Relaxed structures: ScNbAs2

Hydrostatic pressure was applied to ScNbAs2. The atoms and the lattice relaxed at each pressure.

ScNbAs2 (P-6m2), at 2.5 GPa, relaxed in PBEsol (VASP):
{"group": "P-6m2", "cell": {"a": 3.624, "c": 12.793}, "sites": [["As", "1b", 0, 0, 0.5], ["As", "1c", "1/3", "2/3", 0], ["As", "2i", "2/3", "1/3", 0.2543], ["Nb", "2h", "1/3", "2/3", 0.3717], ["Sc", "2g", 0, 0, 0.1315]]}

ScNbAs2 (P-6m2), at 5 GPa, relaxed in PBEsol (VASP):
{"group": "P-6m2", "cell": {"a": 3.599, "c": 12.74}, "sites": [["As", "1b", 0, 0, 0.5], ["As", "1c", "1/3", "2/3", 0], ["As", "2i", "2/3", "1/3", 0.2538], ["Nb", "2h", "1/3", "2/3", 0.3714], ["Sc", "2g", 0, 0, 0.1313]]}

ScNbAs2 (P-6m2), at 7.5 GPa, relaxed in PBEsol (VASP):
{"group": "P-6m2", "cell": {"a": 3.576, "c": 12.691}, "sites": [["As", "1b", 0, 0, 0.5], ["As", "1c", "1/3", "2/3", 0], ["As", "2i", "2/3", "1/3", 0.2533], ["Nb", "2h", "1/3", "2/3", 0.3712], ["Sc", "2g", 0, 0, 0.1312]]}

ScNbAs2 (P-6m2), at 10 GPa, relaxed in PBEsol (VASP):
{"group": "P-6m2", "cell": {"a": 3.554, "c": 12.648}, "sites": [["As", "1b", 0, 0, 0.5], ["As", "1c", "1/3", "2/3", 0], ["As", "2i", "2/3", "1/3", 0.2529], ["Nb", "2h", "1/3", "2/3", 0.3711], ["Sc", "2g", 0, 0, 0.131]]}
